Relaxed structures: CsKNiF6

One point defect at a time was put into CsKNiF6: F vacancy; K vacancy; Ni vacancy. The perfect cell has 36 atoms. Its lattice was held, and the atoms relaxed.

A neutral F vacancy in CsKNiF6 (F-43m), 36-atom cell, spin-polarized, relaxed in PBEsol (VASP):
35
Lattice="0 -8.5411 0 0 0 8.5411 -8.5411 0 0" pbc="T T T"
Ni -0.005 -8.536 0.025
F -1.792 -8.534 0.051
F -0.007 -6.749 0.051
F -6.247 -4.044 0.399
F -4.497 -2.294 0.399
F -3.801 -4.74 1.6
F -8.518 -0.023 1.813
Cs -6.241 -6.393 2.064
Cs -2.148 -2.3 2.064
K -6.503 -2.038 2.195
K -1.997 -6.544 2.364
F -8.494 -4.344 2.526
F -4.197 -0.047 2.526
F -4.231 -6.814 4.325
F -8.499 -6.119 4.316
Ni -8.479 -4.327 4.313
F -6.688 -4.342 4.313
F -1.727 -4.31 4.325
F -8.466 -2.533 4.301
F -4.199 -1.853 4.313
F -6.008 -0.075 4.301
Ni -4.214 -0.062 4.313
F -2.422 -0.042 4.316
F -8.462 -4.32 6.103
F -4.221 -0.079 6.103
K -6.585 -6.631 6.259
K -1.91 -1.956 6.259
Cs -2.19 -6.352 6.52
Cs -6.372 -2.169 6.472
F -0.019 -8.522 6.768
F -4.714 -5.656 7.755
F -2.885 -3.827 7.755
F -6.757 -8.537 8.53
Ni -4.507 -4.034 8.508
F -0.004 -1.784 8.53

A neutral K vacancy in CsKNiF6 (F-43m), 36-atom cell, spin-polarized, relaxed in PBEsol (VASP):
{"group": "P-43m", "cell": {"a": 8.541}, "sites": [["Cs", "1a", 0, 0, 0], ["Cs", "3c", 0, 0.5, 0.5], ["F", "12i", 0.0327, 0.2434, 0.7566], ["F", "12i", 0.2382, 0.2382, 0.5499], ["K", "3d", 0, 0, 0.5], ["Ni", "4e", 0.2421, 0.2421, 0.7579]]}
